Relaxed structures: InVO4

The amount of Sn in InVO4 was varied, by putting it in place of one In atom in cells of 36 and 24 atoms. In each cell the atoms and the lattice relaxed.

InVO4 (Cmcm), relaxed in PBE (VASP):
{"group": "Cmcm", "cell": {"a": 5.799, "b": 8.703, "c": 6.747}, "sites": [["In", "4a", 0, 0, 0], ["O", "8f", 0, 0.2457, 0.048], ["O", "8g", 0.2433, 0.028, 0.75], ["V", "4c", 0, 0.3572, 0.25]]}

Sn substituting for In in InVO4 (Cmcm), 16.7% Sn, spin-polarized, relaxed in PBE (VASP):
{"group": "P-1", "cell": {"a": 8.551, "b": 8.554, "c": 8.923, "alpha": 67.79, "beta": 67.81, "gamma": 61.14}, "sites": [["In", "1h", 0.5, 0.5, 0.5], ["In", "2i", 0.1685, 0.1661, 0.1664], ["In", "2i", 0.3336, 0.3339, 0.333], ["O", "2i", 0.0264, 0.97, 0.755], ["O", "2i", 0.0627, 0.5727, 0.8168], ["O", "2i", 0.0714, 0.5631, 0.3173], ["O", "2i", 0.1358, 0.1924, 0.9204], ["O", "2i", 0.1981, 0.141, 0.412], ["O", "2i", 0.2604, 0.7696, 0.0158], ["O", "2i", 0.271, 0.7623, 0.5149], ["O", "2i", 0.3074, 0.3649, 0.5781], ["O", "2i", 0.3593, 0.304, 0.0878], ["O", "2i", 0.3967, 0.9042, 0.1497], ["O", "2i", 0.4047, 0.8961, 0.6512], ["O", "2i", 0.47, 0.5255, 0.2549], ["Sn", "1a", 0, 0, 0], ["V", "2i", 0.1077, 0.3944, 0.7486], ["V", "2i", 0.227, 0.9409, 0.5819], ["V", "2i", 0.4414, 0.7244, 0.0833]]}

Sn substituting for In in InVO4 (Cmcm), 25% Sn, spin-polarized, relaxed in PBE (VASP):
{"group": "C2/m", "cell": {"a": 16.072, "b": 5.84, "c": 8.674, "beta": 122.65}, "sites": [["In", "2a", 0, 0, 0], ["In", "4i", 0.2493, 0, 0.251], ["O", "4i", 0.0229, 0.5, 0.2771], ["O", "4i", 0.0236, 0, 0.7766], ["O", "4i", 0.2254, 0.5, 0.4781], ["O", "4i", 0.2259, 0, 0.9807], ["O", "8j", 0.124, 0.2581, 0.6521], ["O", "8j", 0.1246, 0.2434, 0.1521], ["Sn", "2d", 0, 0.5, 0.5], ["V", "4i", 0.1244, 0.5, 0.265], ["V", "4i", 0.1254, 0, 0.768]]}
